Relaxed structures from a DFT study of a vacancy on O's site in Al2O3 (R-3c); neutral

They can include metastable forms, forms that only their symmetry keeps from distorting, and reference structures, such as a clean host or a free molecule. Many lattices were held, and may come from another functional.

A supercell with the defect (32 Al and 47 O atoms), relaxed in r2SCAN:
79
Lattice="-4.7539 -8.2341 0 -9.5079 0 0 -4.7539 -2.7447 -8.6536" pbc="T T T"
Al -14.267 -8.236 -8.412
Al -9.509 -8.233 -8.415
Al -11.885 -4.12 -8.415
Al -7.132 -4.123 -8.414
O -13.341 -9.607 -7.573
O -8.594 -9.617 -7.571
O -15.912 -8.358 -7.572
O -11.155 -8.347 -7.569
O -8.779 -6.754 -7.572
O -13.533 -6.75 -7.574
O -10.963 -5.492 -7.575
O -6.209 -5.493 -7.569
O -13.53 -4.224 -7.565
O -8.778 -4.229 -7.573
O -11.158 -2.643 -7.57
O -6.408 -2.634 -7.572
Al -11.883 -6.861 -6.73
Al -7.127 -6.885 -6.732
Al -9.508 -2.745 -6.731
Al -4.766 -2.746 -6.737
Al -11.887 -9.605 -6.252
Al -14.261 -5.494 -6.253
Al -9.505 -5.491 -6.251
Al -16.676 -9.679 -6.202
O -14.985 -9.722 -5.407
O -10.222 -9.726 -5.407
O -12.61 -8.119 -5.409
O -7.861 -8.135 -5.405
O -15.181 -6.864 -5.409
O -10.427 -6.861 -5.409
O -12.613 -5.591 -5.413
O -7.856 -5.608 -5.409
O -10.232 -4.005 -5.412
O -5.469 -4.001 -5.411
O -8.045 -2.746 -5.409
Al -14.259 -8.234 -4.567
Al -9.507 -8.231 -4.565
Al -7.134 -4.12 -4.566
Al -11.921 -4.046 -4.616
Al -7.129 -6.864 -4.088
Al -11.881 -6.84 -4.086
Al -9.507 -2.745 -4.087
Al -4.766 -2.744 -4.081
O -4.023 -1.265 -3.253
O -10.963 -8.231 -3.249
O -6.209 -8.232 -3.244
O -13.532 -6.968 -3.246
O -8.778 -6.973 -3.244
O -11.159 -5.365 -3.246
O -6.402 -5.375 -3.249
O -8.587 -4.117 -3.246
O -3.84 -4.107 -3.248
O -6.407 -2.853 -3.245
O -11.156 -2.846 -3.247
O -8.779 -1.259 -3.245
Al -9.513 -5.488 -2.406
Al -4.755 -5.491 -2.403
Al -7.132 -1.367 -2.404
Al -2.377 -1.37 -2.403
Al -14.26 -8.233 -1.923
Al -9.51 -8.231 -1.922
Al -11.882 -4.121 -1.938
Al -7.134 -4.117 -1.922
O -12.611 -8.345 -1.08
O -7.86 -8.349 -1.084
O -10.237 -6.753 -1.081
O -5.485 -6.752 -1.082
O -12.807 -5.49 -1.082
O -8.052 -5.49 -1.082
O -10.236 -4.229 -1.083
O -5.484 -4.23 -1.083
O -7.861 -2.633 -1.081
O -3.104 -2.637 -1.085
O -10.428 -1.371 -1.079
O -5.673 -1.374 -1.085
Al -11.882 -6.859 -0.226
Al -7.134 -6.863 -0.242
Al -9.511 -2.749 -0.242
Al -4.752 -2.747 -0.242

A supercell with the defect (64 Al and 95 O atoms), relaxed in r2SCAN:
159
Lattice="9.5079 -5.4894 -4.3268 0 10.9788 -4.3268 9.5079 5.4894 4.3268" pbc="T T T"
O 10.239 4.011 -7.565
O 10.422 6.851 -7.569
Al 9.496 5.489 -6.736
Al 9.512 2.744 -6.252
Al 7.127 6.862 -6.253
Al 11.847 6.79 -6.202
O 8.78 -1.483 -5.407
O 8.589 1.375 -5.408
O 6.405 2.636 -5.409
O 11.156 2.645 -5.412
O 8.793 4.236 -5.41
O 6.213 5.489 -5.408
O 8.793 6.743 -5.407
O 13.536 6.746 -5.406
O 4.026 6.75 -5.409
O 6.405 8.343 -5.408
O 11.156 8.334 -5.405
O 8.589 9.604 -5.408
O 13.341 9.604 -5.409
Al 9.512 0.002 -4.566
Al 7.127 4.117 -4.564
Al 11.847 4.188 -4.615
Al 4.755 8.234 -4.566
Al 9.512 8.235 -4.565
Al 14.259 8.232 -4.569
Al 9.506 -2.743 -4.087
Al 7.132 1.372 -4.087
Al 11.889 1.392 -4.083
Al 4.752 5.49 -4.086
Al 9.496 5.49 -4.081
Al 14.263 5.488 -4.087
Al 2.378 9.604 -4.088
Al 7.132 9.606 -4.087
Al 11.886 9.606 -4.088
Al 16.635 9.605 -4.089
O 10.24 6.967 -3.252
O 7.86 -2.858 -3.242
O 5.483 -1.262 -3.245
O 10.237 -1.264 -3.244
O 8.054 0 -3.245
O 12.802 0 -3.245
O 5.483 1.262 -3.245
O 10.237 1.264 -3.246
O 14.989 1.262 -3.245
O 3.104 2.855 -3.244
O 7.86 2.858 -3.248
O 12.611 2.868 -3.245
O 5.673 4.116 -3.244
O 10.422 4.128 -3.247
O 15.184 4.118 -3.245
O 3.105 5.378 -3.245
O 7.854 5.379 -3.245
O 12.613 5.388 -3.247
O 0.729 6.975 -3.247
O 5.481 6.972 -3.245
O 14.992 6.973 -3.244
O 3.298 8.233 -3.246
O 8.053 8.231 -3.246
O 12.806 8.235 -3.244
O 17.561 8.237 -3.244
O 5.484 9.495 -3.246
O 10.237 9.493 -3.244
O 14.989 9.496 -3.245
O 3.105 11.08 -3.243
O 7.861 11.089 -3.246
O 12.613 11.09 -3.245
O 17.361 11.089 -3.245
Al 7.132 -1.372 -2.403
Al 11.889 -1.392 -2.407
Al 4.752 2.743 -2.401
Al 9.506 2.743 -2.403
Al 14.257 2.747 -2.408
Al 2.378 6.862 -2.402
Al 7.127 6.863 -2.401
Al 11.885 6.864 -2.402
Al 16.64 6.862 -2.404
Al 4.755 10.98 -2.403
Al 9.509 10.979 -2.404
Al 14.26 10.979 -2.404
Al 4.754 -0.001 -1.923
Al 9.512 -0.002 -1.924
Al 14.257 0 -1.925
Al 2.376 4.117 -1.92
Al 7.128 4.117 -1.92
Al 11.889 4.115 -1.939
Al 16.639 4.117 -1.923
Al 4.751 8.236 -1.922
Al 9.506 8.235 -1.921
Al 14.263 8.234 -1.924
Al 7.131 12.351 -1.924
Al 11.885 12.352 -1.925
O 3.834 -1.374 -1.083
O 1.65 -0.11 -1.079
O 6.404 -0.113 -1.082
O 11.157 -0.116 -1.08
O 15.908 -0.111 -1.083
O 4.027 1.481 -1.08
O 8.78 1.482 -1.083
O 13.532 1.484 -1.082
O 18.286 1.483 -1.081
O 1.455 2.743 -1.078
O 6.21 2.744 -1.081
O 10.963 2.746 -1.085
O 15.718 2.745 -1.082
O 4.024 4.005 -1.082
O 8.778 4.006 -1.083
O 13.534 4.009 -1.083
O 1.649 5.606 -1.083
O 6.401 5.601 -1.081
O 11.158 5.599 -1.084
O 15.912 5.602 -1.081
O 3.833 6.864 -1.081
O 8.588 6.861 -1.083
O 13.342 6.864 -1.081
O 6.403 8.124 -1.082
O 11.156 8.123 -1.082
O 4.028 9.722 -1.084
O 8.78 9.718 -1.081
O 13.534 9.718 -1.081
O 6.214 10.979 -1.082
O 10.965 10.979 -1.082
O 8.78 12.24 -1.082
O 6.403 13.834 -1.082
O 11.156 13.835 -1.081
Al 2.381 1.374 -0.225
Al 7.131 1.372 -0.24
Al 11.884 1.372 -0.243
Al 16.636 1.373 -0.243
Al 4.749 5.489 -0.239
Al 9.51 5.489 -0.241
Al 14.262 5.49 -0.24
Al 7.131 9.607 -0.239
Al 11.885 9.606 -0.239
Al 9.506 13.722 -0.242
Al 4.749 2.742 0.244
Al 9.508 2.745 0.239
Al 14.26 2.746 0.238
Al 7.129 6.861 0.242
Al 11.885 6.86 0.24
Al 9.509 10.979 0.24
O 5.677 1.371 1.082
O 10.428 1.372 1.081
O 15.181 1.373 1.081
O 3.103 2.621 1.082
O 7.86 2.634 1.082
O 12.612 2.634 1.081
O 5.481 4.227 1.082
O 10.236 4.228 1.082
O 8.052 5.489 1.082
O 12.806 5.489 1.082
O 10.236 6.75 1.082
O 7.86 8.345 1.082
O 10.428 9.606 1.083
O 7.861 10.869 1.082
Al 7.129 4.118 1.922
Al 11.885 4.118 1.923
Al 9.508 8.234 1.924
Al 9.51 5.49 2.404
O 8.588 4.118 3.247

A supercell with the defect (32 Al and 47 O atoms), relaxed in HSE06:
79
Lattice="-4.7509 -8.2288 0 -9.5018 0 0 -4.7509 -2.7429 -8.6486" pbc="T T T"
Al -14.259 -8.23 -8.405
Al -9.503 -8.228 -8.409
Al -11.877 -4.117 -8.408
Al -7.128 -4.121 -8.409
O -13.332 -9.601 -7.568
O -8.589 -9.611 -7.565
O -15.902 -8.352 -7.567
O -11.148 -8.342 -7.564
O -13.525 -6.744 -7.569
O -8.773 -6.749 -7.567
O -10.955 -5.488 -7.57
O -6.205 -5.489 -7.564
O -13.522 -4.221 -7.559
O -8.773 -4.227 -7.568
O -11.151 -2.641 -7.564
O -6.406 -2.632 -7.568
Al -11.876 -6.856 -6.727
Al -7.122 -6.881 -6.729
Al -9.502 -2.743 -6.727
Al -4.766 -2.745 -6.737
Al -16.666 -9.676 -6.191
Al -11.88 -9.598 -6.247
Al -14.251 -5.49 -6.248
Al -9.499 -5.487 -6.246
O -14.974 -9.716 -5.402
O -10.214 -9.721 -5.404
O -12.601 -8.113 -5.406
O -7.855 -8.131 -5.401
O -15.171 -6.859 -5.405
O -10.42 -6.856 -5.405
O -12.605 -5.587 -5.41
O -7.851 -5.604 -5.405
O -10.225 -4.001 -5.409
O -5.464 -3.996 -5.406
O -8.04 -2.743 -5.405
Al -14.25 -8.228 -4.565
Al -9.5 -8.226 -4.563
Al -7.13 -4.117 -4.564
Al -11.915 -4.039 -4.618
Al -7.125 -6.859 -4.084
Al -11.873 -6.833 -4.082
Al -9.501 -2.743 -4.083
Al -4.766 -2.741 -4.074
O -4.021 -1.264 -3.252
O -10.956 -8.225 -3.247
O -6.204 -8.226 -3.241
O -13.523 -6.963 -3.244
O -8.773 -6.968 -3.242
O -11.152 -5.36 -3.244
O -6.398 -5.37 -3.247
O -8.581 -4.113 -3.243
O -3.838 -4.103 -3.247
O -6.405 -2.851 -3.242
O -11.149 -2.843 -3.245
O -8.774 -1.257 -3.242
Al -9.508 -5.484 -2.405
Al -4.752 -5.486 -2.402
Al -7.128 -1.365 -2.402
Al -2.375 -1.369 -2.403
Al -14.251 -8.227 -1.92
Al -9.505 -8.225 -1.919
Al -11.874 -4.119 -1.937
Al -7.13 -4.114 -1.919
O -12.603 -8.339 -1.078
O -7.856 -8.343 -1.083
O -10.231 -6.748 -1.08
O -5.482 -6.747 -1.081
O -12.799 -5.486 -1.081
O -8.048 -5.486 -1.081
O -10.23 -4.226 -1.082
O -5.48 -4.227 -1.082
O -7.856 -2.631 -1.079
O -3.102 -2.635 -1.085
O -10.422 -1.37 -1.077
O -5.67 -1.373 -1.084
Al -11.874 -6.853 -0.225
Al -7.13 -6.858 -0.243
Al -9.505 -2.747 -0.243
Al -4.749 -2.745 -0.242

A supercell with the defect (32 Al and 47 O atoms), relaxed in PBEsol:
79
Lattice="-4.7727 -8.2666 0 -9.5455 0 0 -4.7727 -2.7555 -8.6721" pbc="T T T"
Al -14.325 -8.268 -8.426
Al -9.547 -8.265 -8.43
Al -11.932 -4.136 -8.429
Al -7.16 -4.139 -8.429
O -8.628 -9.655 -7.587
O -13.392 -9.645 -7.588
O -15.976 -8.394 -7.586
O -11.2 -8.381 -7.585
O -13.588 -6.774 -7.589
O -8.815 -6.778 -7.587
O -11.004 -5.514 -7.591
O -6.232 -5.515 -7.585
O -13.584 -4.242 -7.579
O -8.814 -4.247 -7.589
O -11.203 -2.653 -7.585
O -6.436 -2.643 -7.588
Al -4.786 -2.757 -6.756
Al -11.93 -6.887 -6.747
Al -7.155 -6.913 -6.749
Al -9.545 -2.755 -6.748
Al -11.935 -9.642 -6.262
Al -14.317 -5.515 -6.263
Al -9.542 -5.512 -6.261
Al -16.744 -9.722 -6.205
O -15.042 -9.762 -5.417
O -10.26 -9.767 -5.419
O -7.891 -8.166 -5.416
O -12.658 -8.148 -5.42
O -15.243 -6.891 -5.419
O -10.47 -6.887 -5.42
O -12.662 -5.614 -5.424
O -7.886 -5.632 -5.42
O -10.271 -4.018 -5.423
O -5.489 -4.014 -5.422
O -8.079 -2.756 -5.42
Al -14.315 -8.266 -4.579
Al -9.544 -8.263 -4.577
Al -11.971 -4.056 -4.634
Al -7.162 -4.136 -4.578
Al -11.928 -6.864 -4.091
Al -7.158 -6.89 -4.093
Al -9.545 -2.756 -4.092
Al -4.786 -2.754 -4.084
O -11.005 -8.262 -3.256
O -6.231 -8.264 -3.25
O -13.586 -6.997 -3.252
O -8.814 -7.001 -3.25
O -11.204 -5.381 -3.254
O -6.429 -5.393 -3.255
O -8.619 -4.132 -3.252
O -3.855 -4.122 -3.254
O -11.201 -2.857 -3.253
O -6.434 -2.865 -3.251
O -8.815 -1.261 -3.251
O -4.04 -1.267 -3.261
Al -9.552 -5.509 -2.414
Al -4.774 -5.512 -2.411
Al -7.16 -1.371 -2.411
Al -2.386 -1.375 -2.411
Al -14.316 -8.265 -1.923
Al -9.548 -8.263 -1.922
Al -11.929 -4.137 -1.94
Al -7.163 -4.133 -1.923
O -12.66 -8.379 -1.081
O -7.891 -8.383 -1.086
O -10.278 -6.778 -1.083
O -5.506 -6.776 -1.084
O -12.86 -5.511 -1.084
O -8.087 -5.511 -1.084
O -10.276 -4.248 -1.085
O -5.505 -4.248 -1.085
O -7.891 -2.641 -1.082
O -3.115 -2.646 -1.088
O -10.471 -1.376 -1.08
O -5.697 -1.379 -1.087
Al -11.929 -6.885 -0.227
Al -7.163 -6.89 -0.245
Al -9.549 -2.76 -0.245
Al -4.77 -2.757 -0.245
